Relaxed structures from a DFT study of interstitial P in As2Te3 (C2/m)

They can include metastable forms and reference structures, such as a clean host or a free molecule. Learned potentials proposed many of the starting structures, and made any amorphous part.

A periodic cell (As20PTe30, charge -3), relaxed in r2SCAN+rVV10:
51
Lattice="-0.8559 0 9.9521 7.3066 -10.0542 0.0239 7.3066 10.0542 0.0239" pbc="T T T"
Te 5.502 -2.028 0.347
Te 5.488 -5.967 0.351
Te 12.618 0.017 0.38
Te 5.489 2.016 0.455
Te 5.148 6.139 0.548
As 9.626 -0.466 1.063
As 2.971 -2.046 1.185
As 10.29 4.086 1.376
As 3.004 1.878 1.489
P 8.32 -2.276 1.737
As 9.676 -4.298 1.849
Te 7.452 8.019 2.576
Te 7.517 4.099 2.822
Te 7.527 -8.191 2.867
Te 7.51 0.477 3.127
Te 7.398 -4.646 3.286
Te 3.667 -3.933 3.376
Te 3.686 -0.054 3.373
Te 11.113 2.092 3.502
Te 3.745 3.873 3.631
Te 11.182 -1.928 3.724
As 8.513 -1.879 4.082
As 1.183 -0.214 4.171
As 8.49 6.15 4.176
As 8.681 2.382 4.51
As 8.591 -6.578 4.676
As 4.973 -6.173 5.432
As 12.558 -0.088 5.546
As 5.162 6.136 5.561
As 5.044 2.158 5.687
As 5.449 -1.903 5.807
Te 2.947 -1.928 6.563
Te 10.177 0.026 6.627
Te 10.083 -4.003 6.679
Te 9.951 4.125 6.683
Te 2.656 1.948 6.811
Te 6.235 -7.918 7.023
Te 6.348 8.037 7.044
Te 6.252 -4.073 7.091
Te 6.19 4.058 7.166
Te 6.364 0.206 7.255
As 3.741 -4.042 8.444
As 11.062 -1.955 8.559
As 3.761 0.094 8.58
As 10.928 1.924 8.589
As 3.55 4.266 8.692
Te 8.338 -1.934 8.886
Te 1.168 0.058 9.57
Te 8.349 2.133 9.575
Te 8.444 6.024 9.562
Te 8.265 -5.917 9.729

A periodic cell (As20PTe30, charge -1), relaxed in r2SCAN+rVV10:
51
Lattice="-0.8559 0 9.9521 7.3066 -10.0542 0.0239 7.3066 10.0542 0.0239" pbc="T T T"
P 2.58 -0.05 0.077
Te 5.39 -6.079 0.41
Te 5.53 -2.137 0.432
Te 5.682 2.053 0.404
Te 5.459 6.115 0.373
Te 12.461 -0.049 0.513
As 10.272 -4.118 1.433
As 9.962 -0.114 1.395
As 2.996 -2.035 1.457
As 3.14 1.886 1.494
As 10.217 4.009 1.498
Te 7.706 -8.064 2.679
Te 7.545 -4.124 2.829
Te 7.465 4.107 2.817
Te 7.555 8.084 2.786
Te 7.278 -0.075 2.974
Te 3.741 -3.979 3.388
Te 10.961 -2.035 3.402
Te 10.83 2.02 3.425
Te 3.86 4.062 3.473
Te 3.772 -0.03 3.624
As 8.665 -6.088 4.271
As 8.489 -2.076 4.321
As 1.239 0.02 4.263
As 8.354 2.013 4.292
As 8.547 6.05 4.32
As 4.772 -5.851 5.348
As 12.419 -0.16 5.496
As 5.125 6.017 5.627
As 5.332 -1.986 5.866
As 5.409 1.983 5.871
Te 6.238 -7.884 6.376
Te 10.029 -0.017 6.556
Te 9.795 4.096 6.644
Te 10.006 -4.09 6.683
Te 2.84 -1.948 6.741
Te 2.952 1.977 6.747
Te 6.151 -4.2 7.095
Te 6.271 4.155 7.209
Te 6.242 8.141 7.166
Te 6.479 -0.039 7.331
As 3.512 -4.044 8.505
As 10.853 -2.065 8.508
As 3.684 3.95 8.641
As 10.979 1.932 8.704
Te 7.131 -9.205 8.783
As 3.768 -0.021 8.765
Te 8.339 -2.161 9.635
Te 8.453 2.016 9.601
Te 8.459 -6.227 9.726
Te 8.343 6.182 9.675

A periodic cell (As20PTe30, charge +1), relaxed in r2SCAN+rVV10:
51
Lattice="-0.8559 0 9.9521 7.3066 -10.0542 0.0239 7.3066 10.0542 0.0239" pbc="T T T"
P 7.273 -4.033 0.056
Te 5.441 -6.047 0.28
Te 5.448 -1.999 0.262
Te 5.431 1.972 0.345
Te 12.731 0.053 0.37
Te 5.457 6.03 0.368
As 2.854 -2.094 1.348
As 10.19 0.079 1.439
As 2.896 1.927 1.42
As 10.152 4.102 1.378
As 10.258 -4.017 1.69
Te 7.592 4.009 2.816
Te 7.594 8.054 2.814
Te 7.633 -8.045 2.91
Te 7.683 -4.026 2.91
Te 7.621 0 2.912
Te 3.751 -4.02 3.289
Te 11.146 -1.991 3.418
Te 3.84 -0.017 3.35
Te 11.143 2.023 3.376
Te 3.843 4.007 3.397
As 1.374 -0.022 4.28
As 8.677 2.028 4.305
As 8.635 6.032 4.309
As 8.748 -1.877 4.449
As 8.749 -6.163 4.453
As 5.02 -1.887 5.547
As 5.024 -6.16 5.551
As 12.391 -0.021 5.713
As 5.082 2.031 5.685
As 5.125 6.032 5.683
Te 2.62 -1.995 6.587
Te 2.61 2.023 6.623
Te 9.927 4.008 6.6
Te 10.01 -4.016 6.715
Te 9.925 -0.012 6.657
Te 6.129 -8.046 7.091
Te 6.06 -4.024 7.107
Te 6.133 -0.001 7.08
Te 6.167 4.009 7.171
Te 6.163 8.053 7.173
As 3.489 -4.026 8.305
As 3.562 0.1 8.556
As 10.866 1.921 8.582
As 3.602 4.106 8.63
As 10.909 -2.089 8.664
Te 1.029 0.05 9.632
Te 8.297 6.027 9.642
Te 8.328 -6.047 9.741
Te 8.319 -2.004 9.729
Te 8.327 1.968 9.658

A periodic cell (As20PTe30, charge +3), relaxed in r2SCAN+rVV10:
51
Lattice="-0.8559 0 9.9521 7.3066 -10.0542 0.0239 7.3066 10.0542 0.0239" pbc="T T T"
Te 5.444 -6.048 0.346
Te 5.443 -1.998 0.347
Te 12.711 0.063 0.526
Te 5.403 1.945 0.497
Te 5.399 6.033 0.55
As 10.073 -4.021 1.187
As 10.08 0.201 1.339
As 2.771 1.811 1.314
As 2.952 -2.062 1.467
As 10.26 4.07 1.494
Te 7.121 -4.024 2.228
Te 7.27 -8.216 2.528
Te 7.274 0.171 2.522
Te 7.424 4.085 2.734
Te 7.423 7.981 2.74
Te 3.533 0.087 3.447
Te 3.652 -4.022 3.457
Te 10.64 -1.958 3.508
Te 10.832 1.921 3.473
Te 3.336 3.968 3.481
As 8 -6.021 3.897
As 7.997 -2.023 3.894
As 1.008 -0.023 4.168
As 8.307 2.033 4.19
As 8.423 6.03 4.272
P 9.671 -4.022 4.581
As 5.396 -6.026 5.731
As 5.39 -2.019 5.727
As 5.466 2.042 5.834
As 12.784 -0.031 5.861
As 5.564 6.031 5.993
Te 2.887 -1.981 6.575
Te 2.973 2.1 6.641
Te 10.199 3.986 6.6
Te 10.291 -0.087 6.662
Te 10.357 -4.021 6.929
Te 6.397 -4.021 7.203
Te 6.388 -8.011 7.276
Te 6.382 -0.034 7.269
Te 6.499 3.993 7.434
Te 6.499 8.065 7.436
As 3.647 -0.017 8.438
As 10.955 2.027 8.465
As 3.695 -4.022 8.567
As 3.767 3.869 8.733
As 11.074 -1.856 8.759
Te 8.439 -6.055 9.501
Te 8.437 -1.988 9.502
Te 1.116 -0.093 9.556
Te 8.423 2.103 9.578
Te 8.475 6.03 9.692

A periodic cell (As20PTe30, charge -2, atomic moments summing to 0.6 μB), relaxed in r2SCAN+rVV10:
51
Lattice="-0.8559 0 9.9521 7.3066 -10.0542 0.0239 7.3066 10.0542 0.0239" pbc="T T T"
Te 5.455 -5.952 0.302
Te 5.529 -2.005 0.331
Te 12.546 0.019 0.404
Te 5.468 2.021 0.457
Te 5.098 6.141 0.565
As 9.602 -0.406 0.991
As 2.989 -2.039 1.227
As 10.275 4.133 1.372
As 2.972 1.866 1.496
As 9.604 -4.351 1.806
P 8.325 -2.291 1.761
Te 7.502 8.005 2.615
Te 7.524 -8.207 2.91
Te 7.541 4.055 2.878
Te 7.278 -4.737 3.118
Te 7.575 0.383 3.126
Te 3.688 -3.952 3.346
Te 3.705 -0.025 3.373
Te 11.215 2.096 3.486
Te 3.698 3.91 3.61
Te 11.335 -1.879 3.667
As 8.694 -1.843 4.101
As 1.21 -0.225 4.219
As 8.528 6.114 4.217
As 8.794 2.315 4.51
As 8.562 -6.53 4.658
As 5.024 -6.227 5.497
As 12.527 -0.116 5.532
As 5.214 6.134 5.607
As 5.055 2.194 5.706
As 5.413 -1.882 5.778
Te 2.912 -1.918 6.545
Te 10.146 0.018 6.618
Te 10.098 -3.988 6.663
Te 9.952 4.117 6.657
Te 2.655 1.988 6.802
Te 6.229 -7.924 7.136
Te 6.25 -4.036 7.071
Te 6.32 8.05 7.099
Te 6.325 0.225 7.231
Te 6.196 4.077 7.223
As 3.739 -4.01 8.422
As 11.021 -1.976 8.57
As 3.739 0.123 8.59
As 10.914 1.913 8.581
As 3.54 4.268 8.684
Te 8.287 -1.942 8.856
Te 1.141 0.051 9.591
Te 8.297 2.104 9.582
Te 8.448 6.045 9.572
Te 8.228 -5.918 9.68

A periodic cell (As20PTe30, atomic moments summing to 0.6 μB), relaxed in r2SCAN+rVV10:
51
Lattice="-0.8559 0 9.9521 7.3066 -10.0542 0.0239 7.3066 10.0542 0.0239" pbc="T T T"
P 2.687 -0.061 0.161
Te 5.409 -6.121 0.335
Te 5.603 -2.15 0.419
Te 12.464 -0.01 0.424
Te 5.653 2.094 0.426
Te 5.44 6.127 0.369
As 9.934 -0.113 1.325
As 10.233 -4.086 1.419
As 10.247 3.991 1.432
As 3.063 -2.066 1.464
As 3.165 1.932 1.555
Te 7.715 -8.072 2.79
Te 7.521 4.129 2.808
Te 7.639 8.114 2.802
Te 7.54 -4.158 2.855
Te 7.358 -0.029 2.907
Te 3.82 -4.012 3.415
Te 10.926 -2.012 3.389
Te 10.911 2.024 3.385
Te 3.898 4.077 3.481
Te 3.851 0.001 3.621
As 8.473 -2.087 4.307
As 1.313 0.014 4.322
As 8.45 2.042 4.28
As 8.614 6.061 4.312
As 8.709 -6.064 4.35
As 4.756 -5.903 5.328
As 12.404 -0.126 5.554
As 5.015 6.004 5.574
As 5.273 -2.001 5.819
As 5.275 1.999 5.816
Te 9.973 -0.006 6.547
Te 6.085 -7.909 6.646
Te 9.91 -4.091 6.668
Te 9.783 4.107 6.656
Te 2.818 -1.956 6.766
Te 2.843 1.955 6.808
Te 6.157 -4.188 7.07
Te 6.181 8.069 7.146
Te 6.429 -0.003 7.241
Te 6.207 4.152 7.154
As 3.599 -4.051 8.516
As 10.896 -2.051 8.536
As 10.859 1.963 8.53
As 3.637 3.974 8.611
As 3.838 -0.028 8.767
Te -0.101 0.62 8.859
Te 8.31 -2.149 9.614
Te 8.354 2.052 9.608
Te 8.394 6.188 9.682
Te 8.438 -6.219 9.753

A periodic cell (As20PTe30, charge +2, atomic moments summing to 0.6 μB), relaxed in r2SCAN+rVV10:
51
Lattice="-0.8559 0 9.9521 7.3066 -10.0542 0.0239 7.3066 10.0542 0.0239" pbc="T T T"
Te 12.665 0.042 0.342
Te 5.352 1.966 0.319
Te 5.286 6.033 0.334
Te 5.393 -6.012 0.364
Te 5.393 -2.029 0.363
As 9.99 -4.02 1.002
As 10.131 0.15 1.325
As 2.819 1.863 1.298
As 2.883 -2.063 1.43
As 10.188 4.079 1.454
Te 7.503 -7.992 2.799
Te 7.419 -4.014 2.784
Te 7.514 -0.056 2.811
Te 7.526 4.009 2.938
Te 7.532 8.052 2.922
Te 3.714 0.067 3.332
Te 3.734 -4.022 3.356
Te 11.085 -1.889 3.397
Te 11.021 1.941 3.354
Te 3.759 3.897 3.372
P 5.147 6.021 3.41
As 8.51 -5.936 4.24
As 8.534 -2.108 4.249
As 1.247 0.089 4.266
As 8.562 1.916 4.301
As 8.626 6.034 4.406
As 5.324 1.903 5.745
As 5.313 -5.973 5.758
As 5.317 -2.067 5.758
As 12.629 0.102 5.765
As 5.295 6.029 5.928
Te 10.084 -4.022 6.52
Te 2.81 -2.016 6.537
Te 10.117 0.039 6.611
Te 2.812 1.964 6.586
Te 10.114 4.028 6.563
Te 6.265 -7.97 7.276
Te 6.282 -4.021 7.299
Te 6.264 -0.074 7.285
Te 6.342 3.817 7.29
Te 6.346 8.243 7.284
As 10.922 -1.874 8.501
As 3.571 -0.06 8.542
As 3.612 3.881 8.477
As 3.58 -4.02 8.565
As 10.883 2.07 8.566
Te 8.336 -6.092 9.468
Te 8.339 -1.952 9.469
Te 1 -0.071 9.589
Te 8.307 2.081 9.614
Te 8.361 6.033 9.676

A periodic cell (As20PTe30, charge -3), relaxed in r2SCAN+rVV10:
51
Lattice="-0.8559 0 9.9521 7.3066 -10.0542 0.0239 7.3066 10.0542 0.0239" pbc="T T T"
Te 5.915 -2.009 0.16
Te 5.484 -6.149 0.455
Te 5.484 2.142 0.484
Te 12.599 -0.063 0.652
Te 5.276 6.116 0.65
As 2.915 2.135 1.195
As 10.225 3.897 1.205
As 3.362 -2.003 1.322
As 10.015 -4.03 1.486
As 10.04 0.04 1.468
Te 7.996 8.06 2.305
Te 7.372 -8.173 2.707
Te 7.367 4.164 2.668
Te 7.087 -4.124 2.836
Te 7.087 0.119 2.835
Te 3.754 -4.144 3.527
Te 10.134 -2.001 3.492
Te 3.765 0.132 3.541
Te 3.468 4.128 3.53
Te 10.775 1.921 3.552
P 12.45 -2.064 4.055
As 1.159 -0.11 4.121
As 8.46 6.153 4.122
As 8.236 -6.12 4.211
As 8.236 2.129 4.196
As 7.011 -1.994 4.576
As 4.481 -2.009 4.989
As 12.667 -0.263 5.628
As 5.305 6.191 5.63
As 5.645 -6.36 5.954
As 5.65 2.368 5.972
Te 10.159 -3.956 6.689
Te 10.206 -0.082 6.651
Te 3.098 2.166 6.657
Te 10.401 3.881 6.674
Te 6.467 -4.102 6.993
Te 6.485 0.1 6.976
Te 2.52 -1.989 7.065
Te 6.337 7.987 7.309
Te 6.516 -8.209 7.657
Te 6.519 4.188 7.704
As 4.035 -4.013 8.408
As 4.037 -0.006 8.383
As 10.895 -2.013 8.622
As 11.101 1.852 8.595
As 3.778 4.18 8.623
Te 8.336 -6.035 9.539
Te 8.344 -2.001 9.542
Te 8.337 2.008 9.523
Te 1.415 -0.077 9.618
Te 8.716 6.112 9.655

A periodic cell (As20PTe30, charge +3), relaxed in r2SCAN+rVV10:
51
Lattice="-0.8559 0 9.9521 7.3066 -10.0542 0.0239 7.3066 10.0542 0.0239" pbc="T T T"
Te 5.28 -6.033 0.31
Te 5.324 -2.103 0.418
Te 12.63 0.089 0.447
Te 5.329 1.992 0.502
Te 5.327 6.054 0.506
As 2.687 1.844 1.24
As 9.993 -3.858 1.263
As 10.058 4.019 1.421
As 2.799 -2.029 1.538
As 10.104 0.018 1.564
Te 7.268 -8.069 2.568
Te 7.264 -3.998 2.561
Te 7.379 0.032 2.723
Te 7.383 8.012 2.726
Te 7.383 4.023 2.797
Te 3.392 4.021 3.064
Te 3.475 0.081 3.339
Te 3.555 -3.993 3.391
Te 10.783 -2.098 3.363
Te 10.858 1.98 3.417
As 8.187 -6.031 4.012
As 0.981 0.034 4.144
As 8.286 -2.049 4.16
As 8.361 2.011 4.277
As 8.366 6.03 4.279
P 4.088 4.022 5.412
As 5.328 -6.032 5.725
As 5.441 -2.037 5.805
As 12.751 0.022 5.835
As 5.754 2.024 6.113
As 5.757 6.021 6.11
Te 10.423 -3.966 6.513
Te 2.918 -1.909 6.538
Te 3.111 1.959 6.49
Te 10.106 4.018 6.548
Te 10.225 -0.101 6.56
Te 6.329 -7.977 7.263
Te 6.329 -4.089 7.261
Te 6.482 -0.173 7.471
Te 6.487 8.209 7.475
Te 6.638 4.022 7.771
As 3.501 -4.072 8.506
As 10.806 2.059 8.532
As 10.986 -1.82 8.683
As 3.678 -0.191 8.659
As 3.687 4.024 8.813
Te 8.36 -6.035 9.456
Te 8.358 -1.941 9.501
Te 1.054 -0.067 9.474
Te 8.31 1.994 9.652
Te 8.316 6.044 9.655

A periodic cell (As20PTe30, charge +3), relaxed in HSE06:
51
Lattice="-0.8559 0 9.9521 7.3066 -10.0542 0.0239 7.3066 10.0542 0.0239" pbc="T T T"
Te 5.434 -6.035 0.338
Te 5.432 -2.008 0.338
Te 12.693 0.063 0.515
Te 5.383 1.947 0.489
Te 5.388 6.034 0.517
As 10.093 -4.022 1.161
As 10.104 0.216 1.331
As 2.791 1.796 1.309
As 2.96 -2.069 1.462
As 10.268 4.077 1.484
Te 7.169 -4.02 2.218
Te 7.293 -8.228 2.501
Te 7.293 0.184 2.495
Te 7.449 4.086 2.711
Te 7.451 7.976 2.716
Te 3.637 -4.026 3.44
Te 3.522 0.101 3.423
Te 10.826 1.907 3.445
Te 10.601 -1.973 3.514
Te 3.297 3.982 3.493
As 7.993 -6.036 3.858
As 7.991 -2.005 3.857
As 1.014 -0.026 4.136
As 8.317 2.035 4.157
As 8.437 6.029 4.24
P 9.669 -4.022 4.588
As 5.378 -6.031 5.767
As 5.373 -2.011 5.767
As 12.775 -0.033 5.894
As 5.458 2.043 5.87
As 5.578 6.03 6.023
Te 2.892 -1.972 6.599
Te 10.203 3.979 6.623
Te 10.296 -0.069 6.688
Te 2.98 2.081 6.669
Te 10.392 -4.02 6.914
Te 6.367 -4.02 7.225
Te 6.366 -8.007 7.296
Te 6.363 -0.036 7.294
Te 6.476 3.982 7.457
Te 6.477 8.075 7.459
As 3.64 -0.029 8.443
As 10.951 2.039 8.466
As 3.703 -4.021 8.591
As 3.742 3.845 8.739
As 11.052 -1.831 8.763
Te 8.445 -6.05 9.508
Te 8.447 -1.997 9.506
Te 1.138 -0.095 9.563
Te 8.448 2.103 9.584
Te 8.498 6.03 9.708

A periodic cell (As20PTe30, charge +2, net moment 1 μB), relaxed in HSE06:
51
Lattice="-0.8559 0 9.9521 7.3066 -10.0542 0.0239 7.3066 10.0542 0.0239" pbc="T T T"
Te 5.45 -5.965 0.318
Te 5.393 -2.057 0.316
Te 5.444 5.996 0.281
Te 12.75 0.168 0.401
Te 5.329 1.871 0.359
As 10.239 -3.964 1.116
As 10.148 0.208 1.242
As 2.875 -2.123 1.379
As 2.701 1.819 1.391
As 10.26 4.054 1.424
Te 7.526 3.909 2.592
Te 7.494 7.994 2.578
Te 7.5 -8.095 2.712
Te 7.586 -0.072 2.744
Te 7.578 -3.934 2.94
Te 3.599 -0.021 3.347
Te 10.991 1.922 3.328
Te 3.557 -4.041 3.356
Te 11.223 -1.971 3.416
Te 3.771 3.95 3.374
P 5.105 5.965 3.958
As 1.087 -0.06 4.093
As 8.51 1.975 4.148
As 8.343 5.973 4.096
As 8.687 -2.034 4.346
As 8.689 -5.777 4.48
As 5.273 -5.988 5.688
As 5.276 -1.979 5.706
As 5.161 1.9 5.695
As 12.826 0.112 5.887
As 4.859 6.07 6.242
Te 9.553 -4.161 6.523
Te 2.808 -2.022 6.544
Te 10.308 0.008 6.635
Te 10.112 4.017 6.572
Te 2.729 1.94 6.661
Te 6.172 3.933 7.086
Te 6.222 -3.994 7.181
Te 6.217 -0.026 7.247
Te 6.322 -7.845 7.272
Te 6.56 8.345 7.453
As 3.587 -3.994 8.521
As 3.546 -0.126 8.54
As 10.949 2.18 8.513
As 3.573 3.708 8.63
As 11.151 -1.724 8.655
Te 8.555 -1.98 9.447
Te 8.402 2.1 9.532
Te 0.967 -0.075 9.566
Te 8.401 5.978 9.635
Te 8.396 -6.069 9.672

A periodic cell (As20PTe30, charge +1), relaxed in HSE06:
51
Lattice="-0.8559 0 9.9521 7.3066 -10.0542 0.0239 7.3066 10.0542 0.0239" pbc="T T T"
P 7.258 -4.03 0.067
Te 5.448 -6.044 0.232
Te 5.447 -2 0.223
Te 12.721 0.04 0.338
Te 5.416 1.973 0.316
Te 5.444 6.035 0.334
As 2.881 -2.101 1.349
As 10.216 0.091 1.438
As 2.916 1.914 1.419
As 10.18 4.105 1.371
As 10.275 -4.017 1.679
Te 7.65 4.015 2.802
Te 7.655 8.051 2.801
Te 7.665 -8.061 2.881
Te 7.709 -4.02 2.888
Te 7.661 0.018 2.873
Te 3.765 -4.025 3.272
Te 11.128 -1.99 3.42
Te 3.847 -0.018 3.353
Te 11.145 2.024 3.374
Te 3.823 4.002 3.396
As 1.399 -0.017 4.265
As 8.7 2.026 4.286
As 8.664 6.032 4.282
As 8.739 -6.173 4.402
As 8.738 -1.863 4.401
As 5.03 -6.168 5.602
As 5.027 -1.877 5.598
As 12.367 -0.015 5.728
As 5.059 2.029 5.704
As 5.093 6.033 5.713
Te 2.632 -1.994 6.582
Te 2.611 2.025 6.633
Te 9.94 4.002 6.603
Te 9.994 -4.021 6.735
Te 9.919 -0.012 6.656
Te 6.097 -8.061 7.122
Te 6.029 -4.021 7.125
Te 6.096 0.017 7.116
Te 6.115 4.016 7.184
Te 6.114 8.051 7.182
As 3.468 -4.022 8.307
As 3.537 0.114 8.553
As 10.845 1.9 8.576
As 3.578 4.11 8.639
As 10.885 -2.093 8.664
Te 1.042 0.041 9.662
Te 8.344 1.968 9.685
Te 8.308 6.031 9.678
Te 8.325 -6.05 9.784
Te 8.33 -2 9.777

A periodic cell (As20PTe30, net moment 1 μB), relaxed in HSE06:
51
Lattice="-0.8559 0 9.9521 7.3066 -10.0542 0.0239 7.3066 10.0542 0.0239" pbc="T T T"
P 2.692 -0.044 0.177
Te 5.379 -6.122 0.312
Te 5.418 6.129 0.347
Te 5.579 -2.142 0.401
Te 12.463 -0.008 0.385
Te 5.641 2.088 0.406
As 9.961 -0.116 1.321
As 10.247 -4.092 1.421
As 10.254 3.984 1.436
As 3.069 -2.073 1.453
As 3.185 1.935 1.565
Te 7.759 -8.073 2.791
Te 7.53 4.117 2.816
Te 7.675 8.112 2.797
Te 7.562 -4.141 2.851
Te 7.393 -0.027 2.901
Te 3.808 -4.022 3.412
Te 10.924 -2.011 3.374
Te 10.899 2.029 3.387
Te 3.887 4.089 3.485
Te 3.853 -0.003 3.617
As 8.713 -6.057 4.328
As 8.498 -2.077 4.291
As 1.344 0.006 4.313
As 8.464 2.035 4.272
As 8.627 6.059 4.281
As 4.754 -5.9 5.361
As 12.373 -0.114 5.573
As 5.012 6.007 5.604
As 5.263 -1.991 5.822
As 5.255 2.001 5.826
Te 9.956 -0.012 6.551
Te 6.05 -7.922 6.658
Te 9.923 -4.093 6.677
Te 9.787 4.115 6.668
Te 2.835 -1.949 6.768
Te 2.844 1.956 6.821
Te 6.126 -4.18 7.057
Te 6.138 8.071 7.147
Te 6.399 0.006 7.239
Te 6.186 4.14 7.154
As 3.583 -4.045 8.513
As 10.876 -2.064 8.543
As 10.838 1.963 8.526
As 3.619 3.959 8.611
As 3.828 -0.03 8.779
Te -0.077 0.615 8.844
Te 8.327 -2.142 9.641
Te 8.371 2.04 9.621
Te 8.416 6.191 9.701
Te 8.466 -6.225 9.783

A periodic cell (As20PTe30, charge -1), relaxed in HSE06:
51
Lattice="-0.8559 0 9.9521 7.3066 -10.0542 0.0239 7.3066 10.0542 0.0239" pbc="T T T"
P 2.579 -0.027 0.093
Te 5.447 6.117 0.349
Te 5.359 -6.092 0.399
Te 5.501 -2.127 0.406
Te 5.669 2.041 0.376
Te 12.451 -0.047 0.496
As 10.296 -4.136 1.437
As 9.968 -0.133 1.369
As 2.997 -2.033 1.45
As 3.161 1.886 1.501
As 10.227 4 1.502
Te 7.751 -8.069 2.686
Te 7.57 -4.104 2.833
Te 7.476 4.098 2.832
Te 7.582 8.08 2.795
Te 7.304 -0.066 2.988
Te 3.741 -3.996 3.375
Te 10.948 -2.024 3.383
Te 10.822 2.027 3.417
Te 3.861 4.078 3.482
Te 3.769 -0.023 3.624
As 8.678 -6.079 4.257
As 8.511 -2.064 4.318
As 1.258 0.012 4.259
As 8.381 2.015 4.297
As 8.57 6.041 4.295
As 4.77 -5.85 5.375
As 12.4 -0.15 5.515
As 5.116 6.022 5.653
As 5.31 -1.97 5.871
As 5.389 1.989 5.875
Te 6.215 -7.892 6.359
Te 10.015 -0.009 6.557
Te 10.013 -4.084 6.694
Te 2.84 -1.96 6.742
Te 9.805 4.104 6.663
Te 2.952 1.989 6.755
Te 6.125 -4.181 7.081
Te 6.254 4.141 7.209
Te 6.202 8.134 7.172
Te 6.451 -0.021 7.322
As 3.495 -4.033 8.493
As 10.835 -2.087 8.507
As 3.672 3.927 8.639
As 10.98 1.927 8.718
Te 7.143 -9.214 8.761
As 3.742 -0.027 8.766
Te 8.348 -2.168 9.646
Te 8.477 2.004 9.606
Te 8.366 6.182 9.692
Te 8.487 -6.233 9.754

A periodic cell (As20PTe30, charge -3), relaxed in HSE06:
51
Lattice="-0.8559 0 9.9521 7.3066 -10.0542 0.0239 7.3066 10.0542 0.0239" pbc="T T T"
Te 5.468 -5.94 0.278
Te 12.63 0.044 0.324
Te 5.49 -2.056 0.352
Te 5.466 2.023 0.474
Te 5.099 6.206 0.526
As 9.687 -0.529 1.101
As 2.995 -2.105 1.214
As 10.253 4.128 1.176
As 3.015 1.794 1.5
P 8.313 -2.271 1.798
As 9.544 -4.32 1.902
Te 7.461 8.022 2.615
Te 7.52 4.083 2.85
Te 7.548 -8.231 2.963
Te 7.617 0.508 3.064
Te 7.355 -4.743 3.305
Te 3.637 -3.93 3.366
Te 3.694 -0.07 3.353
Te 11.159 2.083 3.542
Te 11.144 -1.884 3.712
Te 3.735 3.857 3.685
As 8.531 -1.779 4.102
As 1.22 -0.259 4.216
As 8.494 6.136 4.174
As 8.728 2.394 4.514
As 8.623 -6.588 4.71
As 4.988 -6.29 5.36
As 12.477 -0.121 5.487
As 5.144 6.048 5.61
As 5.015 2.158 5.706
As 5.47 -1.851 5.822
Te 2.987 -1.902 6.577
Te 10.139 0.039 6.628
Te 10.029 4.149 6.631
Te 10.062 -3.989 6.697
Te 2.67 1.942 6.858
Te 6.223 -7.951 6.998
Te 6.27 8.037 7.007
Te 6.262 -3.989 7.097
Te 6.177 4.061 7.151
Te 6.353 0.224 7.284
As 3.847 -4.008 8.386
As 10.93 1.908 8.514
As 11.031 -1.94 8.599
As 3.787 0.102 8.605
As 3.459 4.352 8.732
Te 8.333 -1.926 8.929
Te 8.39 2.143 9.514
Te 8.464 6.046 9.511
Te 1.208 0.043 9.59
Te 8.239 -5.874 9.732

A periodic cell (As20PTe30, charge -2, net moment 1 μB), relaxed in HSE06:
51
Lattice="-0.8559 0 9.9521 7.3066 -10.0542 0.0239 7.3066 10.0542 0.0239" pbc="T T T"
Te 5.473 -5.923 0.248
Te 5.569 -1.946 0.335
Te 12.577 0.018 0.351
Te 5.412 2.067 0.473
Te 5.064 6.204 0.513
As 9.668 -0.441 1.033
As 3.046 -2.091 1.248
As 10.274 4.137 1.21
As 2.956 1.815 1.521
P 8.26 -2.247 1.798
As 9.439 -4.346 1.889
Te 7.539 7.99 2.643
Te 7.586 4.078 2.884
Te 7.518 -8.273 2.965
Te 7.612 0.49 3.073
Te 7.246 -4.796 3.221
Te 3.716 -3.943 3.31
Te 3.699 -0.034 3.366
Te 11.242 2.094 3.531
Te 11.187 -1.868 3.648
Te 3.642 3.887 3.64
As 8.582 -1.753 4.103
As 8.591 6.118 4.212
As 1.24 -0.266 4.255
As 8.809 2.343 4.499
As 8.565 -6.597 4.686
As 5.057 -6.336 5.44
As 12.442 -0.195 5.432
As 5.176 6.019 5.641
As 5.45 -1.831 5.819
As 5.046 2.153 5.754
Te 2.965 -1.9 6.55
Te 10.126 0.048 6.601
Te 10.064 4.146 6.641
Te 10.067 -3.969 6.676
Te 2.66 1.963 6.813
Te 6.261 8.017 7.004
Te 6.243 -7.981 7.089
Te 6.278 -3.977 7.07
Te 6.154 4.071 7.224
Te 6.333 0.257 7.285
As 3.854 -4.03 8.356
As 10.966 1.883 8.518
As 11.012 -1.979 8.586
As 3.742 0.144 8.644
As 3.427 4.352 8.726
Te 8.316 -1.926 8.91
Te 8.381 2.116 9.54
Te 8.497 6.057 9.537
Te 1.172 0.044 9.606
Te 8.188 -5.876 9.722

A periodic cell (As20PTe30, charge -3), relaxed in HSE06:
51
Lattice="-0.8559 0 9.9521 7.3066 -10.0542 0.0239 7.3066 10.0542 0.0239" pbc="T T T"
Te 5.887 -2.008 0.125
Te 5.46 -6.146 0.436
Te 5.457 2.139 0.464
Te 12.59 -0.056 0.638
Te 5.268 6.109 0.635
As 2.915 2.136 1.187
As 10.227 3.895 1.198
As 3.354 -2.001 1.285
As 10.045 -4.028 1.478
As 10.066 0.042 1.458
Te 8.001 8.058 2.316
Te 7.403 -8.162 2.728
Te 7.404 4.153 2.7
Te 7.109 -4.121 2.823
Te 7.111 0.118 2.825
Te 3.762 -4.134 3.518
Te 10.136 -1.999 3.467
Te 3.769 0.125 3.53
Te 10.788 1.897 3.542
Te 3.473 4.15 3.524
P 12.438 -2.065 4.107
As 1.188 -0.109 4.099
As 8.49 6.153 4.106
As 8.271 -6.1 4.197
As 8.278 2.105 4.187
As 7.016 -1.998 4.525
As 4.506 -2.008 4.982
As 5.273 6.183 5.649
As 12.633 -0.254 5.651
As 5.62 -6.369 5.959
As 5.629 2.376 5.978
Te 10.163 -3.937 6.721
Te 10.209 -0.098 6.688
Te 3.107 2.171 6.668
Te 10.409 3.875 6.685
Te 6.413 -4.105 6.983
Te 6.427 0.1 6.97
Te 2.521 -1.993 7.081
Te 6.294 7.985 7.303
Te 6.475 -8.189 7.686
Te 6.484 4.172 7.73
As 4.024 -3.996 8.392
As 4.023 -0.024 8.365
As 10.872 -2.014 8.632
As 11.113 1.858 8.613
As 3.79 4.173 8.639
Te 8.356 2.02 9.546
Te 8.36 -6.045 9.561
Te 8.366 -2.002 9.551
Te 1.423 -0.07 9.619
Te 8.726 6.11 9.658
